Relaxed structures: Cr4Ru

Films of Cr4Ru with (100) faces were cut to different thicknesses. Each has the bulk's composition, and bare surfaces. Indices refer to the conventional cell of the ordered crystal (I4/m). On the cubic axes of the simpler crystal in which Cr and Ru aren't told apart, (100) is of the type {210}. The in-plane lattice was held at the bulk's, and all atoms relaxed.

Cr4Ru (I4/m), relaxed in OFR2 (VASP):
{"group": "I4/m", "cell": {"a": 6.399, "c": 2.835}, "sites": [["Cr", "8h", 0.1085, 0.6885, 0.5], ["Ru", "2a", 0, 0, 0]]}

The (100) surface of Cr4Ru (I4/m), 6.4 Å film, relaxed in r2SCAN (our DFT code):
10
Lattice="6.4367 0 0 0 2.8563 0 0 0 18.6252" pbc="T T F"
Cr 0.544 1.428 6.648
Cr 5.324 0 7.048
Ru 3.234 1.428 7.726
Cr 1.264 0 8.363
Cr 5.748 1.428 9.006
Cr 3.907 0 9.619
Cr 1.954 1.428 10.262
Ru 6.421 0 10.899
Cr 4.331 1.428 11.577
Cr 2.674 0 11.977

The (100) surface of Cr4Ru (I4/m), 6.4 Å film, relaxed in PBEsol (our DFT code):
10
Lattice="6.409 0 0 0 2.8373 0 0 0 18.6252" pbc="T T F"
Cr 0.559 1.419 6.662
Cr 5.309 0 7.049
Ru 3.235 1.419 7.727
Cr 1.269 0 8.374
Cr 5.719 1.419 8.994
Cr 3.894 0 9.631
Cr 1.936 1.419 10.251
Ru 6.379 0 10.898
Cr 4.305 1.419 11.576
Cr 2.645 0 11.963

The (100) surface of Cr4Ru (I4/m), 9.6 Å film, relaxed in r2SCAN (our DFT code):
15
Lattice="6.4367 0 0 0 2.8563 0 0 0 21.8296" pbc="T T F"
Cr 0.604 1.428 6.654
Cr 5.315 0 7.059
Ru 3.233 1.428 7.727
Cr 1.239 0 8.342
Cr 5.71 1.428 8.936
Cr 3.86 0 9.669
Cr 1.987 1.428 10.228
Ru 0 0 10.915
Cr 4.45 1.428 11.602
Cr 2.577 0 12.161
Cr 0.727 1.428 12.893
Cr 5.198 0 13.488
Ru 3.204 1.428 14.102
Cr 1.122 0 14.77
Cr 5.832 1.428 15.176

The (100) surface of Cr4Ru (I4/m), 9.6 Å film, relaxed in PBEsol (our DFT code):
15
Lattice="6.409 0 0 0 2.8373 0 0 0 21.8296" pbc="T T F"
Cr 0.611 1.419 6.674
Cr 5.304 0 7.058
Ru 3.224 1.419 7.736
Cr 1.236 0 8.373
Cr 5.674 1.419 8.937
Cr 3.85 0 9.68
Cr 1.98 1.419 10.223
Ru 0 0 10.915
Cr 4.429 1.419 11.607
Cr 2.559 0 12.15
Cr 0.735 1.419 12.893
Cr 5.173 0 13.457
Ru 3.185 1.419 14.094
Cr 1.105 0 14.771
Cr 5.798 1.419 15.155

The (100) surface of Cr4Ru (I4/m), 12.8 Å film, relaxed in r2SCAN (our DFT code):
20
Lattice="6.4367 0 0 0 2.8563 0 0 0 25.0341" pbc="T T F"
Cr 0.587 1.428 6.636
Cr 5.325 0 7.016
Ru 3.236 1.428 7.731
Cr 1.252 0 8.324
Cr 5.717 1.428 8.944
Cr 3.905 0 9.631
Cr 1.992 1.428 10.252
Ru 0.015 0 10.885
Cr 4.447 1.428 11.63
Cr 2.55 0 12.083
Cr 0.669 1.428 12.951
Cr 5.208 0 13.404
Ru 3.204 1.428 14.15
Cr 1.226 0 14.782
Cr 5.75 1.428 15.403
Cr 3.938 0 16.09
Cr 1.966 1.428 16.71
Ru 6.419 0 17.304
Cr 4.33 1.428 18.019
Cr 2.632 0 18.399

The (100) surface of Cr4Ru (I4/m), 12.8 Å film, relaxed in PBEsol (our DFT code):
20
Lattice="6.409 0 0 0 2.8373 0 0 0 25.0341" pbc="T T F"
Cr 0.589 1.419 6.66
Cr 5.321 0 7.01
Ru 3.232 1.419 7.745
Cr 1.254 0 8.364
Cr 5.685 1.419 8.953
Cr 3.902 0 9.65
Cr 1.988 1.419 10.247
Ru 0.02 0 10.894
Cr 4.429 1.419 11.644
Cr 2.53 0 12.082
Cr 0.674 1.419 12.952
Cr 5.185 0 13.39
Ru 3.185 1.419 14.14
Cr 1.216 0 14.788
Cr 5.712 1.419 15.384
Cr 3.928 0 16.081
Cr 1.95 1.419 16.671
Ru 6.381 0 17.289
Cr 4.292 1.419 18.024
Cr 2.615 0 18.374

The (100) surface of Cr4Ru (I4/m), 12.8 Å film, relaxed in OFR2 (VASP):
20
Lattice="6.3988 0 0 0 2.835 0 0 0 25.0341" pbc="T T F"
Cr 0.576 1.418 6.671
Cr 5.316 0 7.014
Ru 3.228 1.418 7.748
Cr 1.252 0 8.359
Cr 5.675 1.418 8.962
Cr 3.896 0 9.65
Cr 1.989 1.418 10.256
Ru 0.022 0 10.892
Cr 4.418 1.418 11.646
Cr 2.534 0 12.079
Cr 0.666 1.418 12.956
Cr 5.18 0 13.388
Ru 3.178 1.418 14.142
Cr 1.211 0 14.779
Cr 5.702 1.418 15.385
Cr 3.924 0 16.072
Cr 1.948 1.418 16.675
Ru 6.37 0 17.286
Cr 4.282 1.418 18.02
Cr 2.624 0 18.363
